Relaxed structures: PbHfO3

Biaxial strain was applied to PbHfO3 in the (100) plane. Positive strain is tensile. The atoms and the rest of the lattice relaxed, so that the only stress is the imposed one.

PbHfO3 (Amm2), unstable to distortion according to a learned potential, relaxed in PBEsol (Quantum ESPRESSO):
{"group": "Amm2", "cell": {"a": 4.106, "b": 5.82, "c": 5.931}, "sites": [["Hf", "2b", 0.5, 0, 0.5121], ["O", "2a", 0, 0, 0.5539], ["O", "4e", 0.5, 0.2351, 0.7929], ["Pb", "2a", 0, 0, 0.9552]]}

PbHfO3 (Amm2), -1.2% biaxial strain in the (100) plane, relaxed in r2SCAN (VASP):
{"group": "Amm2", "cell": {"a": 4.14, "b": 5.758, "c": 5.854}, "sites": [["Hf", "2b", 0.5, 0, 0.5136], ["O", "2a", 0, 0, 0.5499], ["O", "4e", 0.5, 0.2359, 0.7913], ["Pb", "2a", 0, 0, 0.961]]}

PbHfO3 (Amm2), -1.2% biaxial strain in the (100) plane, relaxed in PBEsol (Quantum ESPRESSO):
{"group": "Amm2", "cell": {"a": 4.137, "b": 5.75, "c": 5.861}, "sites": [["Hf", "2b", 0.5, 0, 0.5134], ["O", "2a", 0, 0, 0.5508], ["O", "4e", 0.5, 0.2343, 0.7922], ["Pb", "2a", 0, 0, 0.9584]]}

PbHfO3 (Amm2), +1.2% biaxial strain in the (100) plane, relaxed in r2SCAN (VASP):
{"group": "Amm2", "cell": {"a": 4.078, "b": 5.898, "c": 5.996}, "sites": [["Hf", "2b", 0.5, 0, 0.5098], ["O", "2a", 0, 0, 0.556], ["O", "4e", 0.5, 0.2373, 0.7935], ["Pb", "2a", 0, 0, 0.9541]]}

PbHfO3 (Amm2), +1.2% biaxial strain in the (100) plane, relaxed in PBEsol (Quantum ESPRESSO):
{"group": "Amm2", "cell": {"a": 4.076, "b": 5.89, "c": 6.003}, "sites": [["Hf", "2b", 0.5, 0, 0.5101], ["O", "2a", 0, 0, 0.5572], ["O", "4e", 0.5, 0.2359, 0.7939], ["Pb", "2a", 0, 0, 0.9519]]}

PbHfO3 (Amm2), +2.4% biaxial strain in the (100) plane, relaxed in r2SCAN (VASP):
{"group": "Amm2", "cell": {"a": 4.046, "b": 5.968, "c": 6.067}, "sites": [["Hf", "2b", 0.5, 0, 0.5068], ["O", "2a", 0, 0, 0.5593], ["O", "4e", 0.5, 0.2383, 0.7951], ["Pb", "2a", 0, 0, 0.9506]]}

PbHfO3 (Amm2), +2.4% biaxial strain in the (100) plane, relaxed in PBEsol (Quantum ESPRESSO):
{"group": "Amm2", "cell": {"a": 4.044, "b": 5.96, "c": 6.074}, "sites": [["Hf", "2b", 0.5, 0, 0.5074], ["O", "2a", 0, 0, 0.5605], ["O", "4e", 0.5, 0.2368, 0.7952], ["Pb", "2a", 0, 0, 0.9488]]}

PbHfO3 (Amm2), +2.4% biaxial strain in the (100) plane, other dimensions held, relaxed in r2SCAN (VASP):
{"group": "Amm2", "cell": {"a": 4.11, "b": 5.968, "c": 6.067}, "sites": [["Hf", "2b", 0.5, 0, 0.5089], ["O", "2a", 0, 0, 0.5569], ["O", "4e", 0.5, 0.2381, 0.7964], ["Pb", "2a", 0, 0, 0.9484]]}

PbHfO3 (Amm2), +2.4% biaxial strain in the (100) plane, other dimensions held, relaxed in PBEsol (Quantum ESPRESSO):
{"group": "Amm2", "cell": {"a": 4.106, "b": 5.96, "c": 6.074}, "sites": [["Hf", "2b", 0.5, 0, 0.5098], ["O", "2a", 0, 0, 0.5578], ["O", "4e", 0.5, 0.2366, 0.7964], ["Pb", "2a", 0, 0, 0.9466]]}
